Computed properties of PdCo2Pt (C2/m)

This crystal was built from IrCo2Pt (C2/m; itself made from IrCo by substitution) by replacing Ir by Pd.

Method
Structure relaxed by PBEsol in the program VASP. Also run on that structure: SCAN (VASP). Relaxed separately: the machine-learned potential SevenNet-0.

Computing times, on virtual CPUs of a shared server
Method | k-points | One run
PBEsol (VASP) | 14×14×8 | 3 min on 4 CPUs
SCAN (VASP) | 14×14×8 | 27 min on 16 CPUs
SevenNet-0 | n/a | under 1 s on 1 CPU
One run is the wall time to compute the 4-atom cell from scratch, at fixed geometry with those k-points, plus any analysis of its bands, orbitals and charges, which differs between methods.

The density of states is a broadened average over interpolated bands, and can be 20% or more from the value at the Fermi level itself. Bulk PdCo2Pt (PdCo2Pt) was computed with parallel spins. At its relaxed geometry under PBEsol, the lower of two antiparallel starts ends about 95 meV per magnetic atom higher, and no other order was tried.

Structure
The crystal is monoclinic (C2/m). Its primitive cell in POSCAR format:
PdCo2Pt
1.0
4.5009 0.0064 0.0088
3.7168 2.5383 0.0088
-0.7853 -0.2432 4.5221
Co Pd Pt
2 1 1
Direct
0.7489 0.7489 0.7457
0.2511 0.2511 0.2543
0.5 0.5 0
0 0 0.5

Properties
Spin moment per atom (μB): PBEsol gives 1.06, SCAN gives 1.10
Volume per atom (Å³): PBEsol gives 12.89, SevenNet-0 gives 13.50
Bulk modulus (GPa): SevenNet-0 gives 184
Density of states within 0.4 eV of E_F (states/eV per atom): PBEsol gives 1.15, SCAN gives 0.94

It has no band gap in PBEsol, and the states at the Fermi level are mainly Co d.

Stability
At 0 K, SevenNet-0 finds no imaginary vibration in a supercell of 32 atoms.